Relaxed structures: ZrMoN2

Hydrostatic pressure was applied to ZrMoN2. The atoms and the lattice relaxed at each pressure.

ZrMoN2 (P-3m1), at 2.5 GPa, relaxed in PBEsol (Quantum ESPRESSO):
{"group": "P-3m1", "cell": {"a": 2.925, "c": 5.795}, "sites": [["Mo", "1b", 0, 0, 0.5], ["N", "2d", "1/3", "2/3", 0.7358], ["Zr", "1a", 0, 0, 0]]}

ZrMoN2 (P-3m1), at 5 GPa, relaxed in PBEsol (Quantum ESPRESSO):
{"group": "P-3m1", "cell": {"a": 2.916, "c": 5.785}, "sites": [["Mo", "1b", 0, 0, 0.5], ["N", "2d", "1/3", "2/3", 0.7359], ["Zr", "1a", 0, 0, 0]]}

ZrMoN2 (P-3m1), at 7.5 GPa, relaxed in PBEsol (Quantum ESPRESSO):
{"group": "P-3m1", "cell": {"a": 2.907, "c": 5.777}, "sites": [["Mo", "1b", 0, 0, 0.5], ["N", "2d", "1/3", "2/3", 0.7359], ["Zr", "1a", 0, 0, 0]]}
